Crystal record: EuPdZn (Pnma)

The starting structure is Materials Project mp-1102897.

Method
VASP relaxed the atoms and the lattice in PBE+U, with PBE PAW potentials (Zn, Pd, Eu), a 520 eV cutoff, Gaussian smearing of 0.1 eV, U = 6 eV on Eu f and 4×6×4 k-points along the computed cell's own vectors. The spins are collinear and spin–orbit coupling is left out, so no moment has an orbital part. An atom's moment is the part within a sphere round it, so the atoms' moments needn't add up to the cell's. In a test, a search of spin orders like the one below ended with antiparallel spins for three in four known antiferromagnets, and with parallel ones for seven in eight ferromagnets.

Computing times, on virtual CPUs of a shared server
Method | k-points | Work | Runs | Total CPU time
PBE+U (VASP) | 4×6×4 | 1 cell of 12 atoms, relaxed | 7 | 47 h
A total includes any relaxation, mostly from another method's geometry, and further runs for band edges, spin states, other properties or references, whose cells and meshes can differ.

The PBE+U formation energy is against the pure elements, each relaxed by the same method, and has no fitted corrections. In a test on known compounds, such values lay typically 0.05 eV per atom from measured enthalpies, and over 0.18 in one case of ten. It doesn't show whether the crystal is stable against other compounds.

Structure
The crystal is orthorhombic, Pnma (No. 62), with a = 7.440 Å, b = 4.562 Å, c = 7.859 Å. These and the sites are of the conventional cell, and the computed one has 12 atoms.

Element | Site | Position | Spin moment in PBE+U (μB)
Zn | 4c | 0.1721, 1/4, 0.9185 | 0.01
Pd | 4c | 0.1988, 3/4, 0.0962 | −0.01
Eu | 4c | 0.0089, 1/4, 0.3042 | 6.74

Results
Net spin moment of the 12-atom cell: PBE+U gives 28.74 μB
Formation energy: PBE+U gives −0.589 eV/atom
Volume: PBE+U gives 22.23 Å³ per atom

In PBE+U the state given has parallel spins, and no gap or one of under 0.1 eV. Its spins started with sizes of 7 μB on Eu. The crystal was first relaxed from a start with parallel spins, and two other patterns of signs were then tried at that geometry. The first state is the one given. The nearest other had antiparallel spins that cancel, and lay 4 meV per atom of Eu above it. So small a difference leaves the true order open. The relaxation kept the symmetry of the atoms and their starting spins. Any distortions of under 0.02 Å were then averaged out. The crystal started in the space group P21/m and ended in Pnma.